Relaxed structures: Ta2Ru

In Ta2Ru, every Ta atom was replaced by Zr, Mo or Hf. Each began in the structure of Ta2Ru, and the atoms and the lattice relaxed within its symmetry.

Ta2Ru (P-3m1), relaxed in r2SCAN-L (VASP):
{"group": "P-3m1", "cell": {"a": 4.541, "c": 5.552}, "sites": [["Ru", "2d", "1/3", "2/3", 0.6608], ["Ta", "1a", 0, 0, 0], ["Ta", "1b", 0, 0, 0.5], ["Ta", "2d", "1/3", "2/3", 0.1682]]}

Ta2Ru (P-3m1), relaxed in HSE12 (our DFT code):
{"group": "P-3m1", "cell": {"a": 4.517, "c": 5.505}, "sites": [["Ru", "2d", "1/3", "2/3", 0.6596], ["Ta", "1a", 0, 0, 0], ["Ta", "1b", 0, 0, 0.5], ["Ta", "2d", "1/3", "2/3", 0.1681]]}

Zr2Ru (P-3m1), relaxed in PBEsol (our DFT code):
{"group": "P-3m1", "cell": {"a": 4.723, "c": 5.652}, "sites": [["Ru", "2d", "1/3", "2/3", 0.6753], ["Zr", "1a", 0, 0, 0], ["Zr", "1b", 0, 0, 0.5], ["Zr", "2d", "1/3", "2/3", 0.187]]}

Zr2Ru (P-3m1), relaxed in r2SCAN-L (VASP):
{"group": "P-3m1", "cell": {"a": 4.798, "c": 5.709}, "sites": [["Ru", "2d", "1/3", "2/3", 0.6777], ["Zr", "1a", 0, 0, 0], ["Zr", "1b", 0, 0, 0.5], ["Zr", "2d", "1/3", "2/3", 0.188]]}

Zr2Ru (P-3m1), relaxed in HSE06 (our DFT code):
{"group": "P-3m1", "cell": {"a": 4.785, "c": 5.628}, "sites": [["Ru", "2d", "1/3", "2/3", 0.6781], ["Zr", "1a", 0, 0, 0], ["Zr", "1b", 0, 0, 0.5], ["Zr", "2d", "1/3", "2/3", 0.1866]]}

Zr2Ru (P-3m1), relaxed in HSE12 (our DFT code):
{"group": "P-3m1", "cell": {"a": 4.797, "c": 5.603}, "sites": [["Ru", "2d", "1/3", "2/3", 0.6798], ["Zr", "1a", 0, 0, 0], ["Zr", "1b", 0, 0, 0.5], ["Zr", "2d", "1/3", "2/3", 0.1845]]}

Mo2Ru (P-3m1), unstable to distortion according to a learned potential, relaxed in r2SCAN-L (VASP):
{"group": "P-3m1", "cell": {"a": 4.401, "c": 5.457}, "sites": [["Mo", "1a", 0, 0, 0], ["Mo", "1b", 0, 0, 0.5], ["Mo", "2d", "1/3", "2/3", 0.1487], ["Ru", "2d", "1/3", "2/3", 0.6391]]}

Mo2Ru (P-3m1), unstable to distortion according to a learned potential, relaxed in HSE12 (our DFT code):
{"group": "P-3m1", "cell": {"a": 4.344, "c": 5.408}, "sites": [["Mo", "1a", 0, 0, 0], ["Mo", "1b", 0, 0, 0.5], ["Mo", "2d", "1/3", "2/3", 0.1466], ["Ru", "2d", "1/3", "2/3", 0.6396]]}

Hf2Ru (P-3m1), relaxed in r2SCAN-L (VASP):
{"group": "P-3m1", "cell": {"a": 4.73, "c": 5.7}, "sites": [["Hf", "1a", 0, 0, 0], ["Hf", "1b", 0, 0, 0.5], ["Hf", "2d", "1/3", "2/3", 0.19], ["Ru", "2d", "1/3", "2/3", 0.6765]]}

Hf2Ru (P-3m1), relaxed in HSE06 (our DFT code):
{"group": "P-3m1", "cell": {"a": 4.753, "c": 5.63}, "sites": [["Hf", "1a", 0, 0, 0], ["Hf", "1b", 0, 0, 0.5], ["Hf", "2d", "1/3", "2/3", 0.1868], ["Ru", "2d", "1/3", "2/3", 0.6791]]}

Hf2Ru (P-3m1), relaxed in HSE12 (our DFT code):
{"group": "P-3m1", "cell": {"a": 4.755, "c": 5.628}, "sites": [["Hf", "1a", 0, 0, 0], ["Hf", "1b", 0, 0, 0.5], ["Hf", "2d", "1/3", "2/3", 0.1861], ["Ru", "2d", "1/3", "2/3", 0.679]]}

Zr2Ru (P-3m1), held on the lattice of Ta2Ru, relaxed in r2SCAN (our DFT code):
{"group": "P-3m1", "cell": {"a": 4.522, "c": 5.526}, "sites": [["Ru", "2d", "1/3", "2/3", 0.6705], ["Zr", "1a", 0, 0, 0], ["Zr", "1b", 0, 0, 0.5], ["Zr", "2d", "1/3", "2/3", 0.1809]]}

Zr2Ru (P-3m1), held on the lattice of Ta2Ru, relaxed in PBEsol (our DFT code):
{"group": "P-3m1", "cell": {"a": 4.497, "c": 5.495}, "sites": [["Ru", "2d", "1/3", "2/3", 0.6696], ["Zr", "1a", 0, 0, 0], ["Zr", "1b", 0, 0, 0.5], ["Zr", "2d", "1/3", "2/3", 0.18]]}

Zr2Ru (P-3m1), held on the lattice of Ta2Ru, relaxed in r2SCAN-L (VASP):
{"group": "P-3m1", "cell": {"a": 4.542, "c": 5.551}, "sites": [["Ru", "2d", "1/3", "2/3", 0.671], ["Zr", "1a", 0, 0, 0], ["Zr", "1b", 0, 0, 0.5], ["Zr", "2d", "1/3", "2/3", 0.1812]]}

Zr2Ru (P-3m1), held on the lattice of Ta2Ru, relaxed in HSE06 (our DFT code):
{"group": "P-3m1", "cell": {"a": 4.519, "c": 5.51}, "sites": [["Ru", "2d", "1/3", "2/3", 0.6696], ["Zr", "1a", 0, 0, 0], ["Zr", "1b", 0, 0, 0.5], ["Zr", "2d", "1/3", "2/3", 0.1821]]}

Zr2Ru (P-3m1), held on the lattice of Ta2Ru, relaxed in HSE12 (our DFT code):
{"group": "P-3m1", "cell": {"a": 4.517, "c": 5.505}, "sites": [["Ru", "2d", "1/3", "2/3", 0.6694], ["Zr", "1a", 0, 0, 0], ["Zr", "1b", 0, 0, 0.5], ["Zr", "2d", "1/3", "2/3", 0.1823]]}
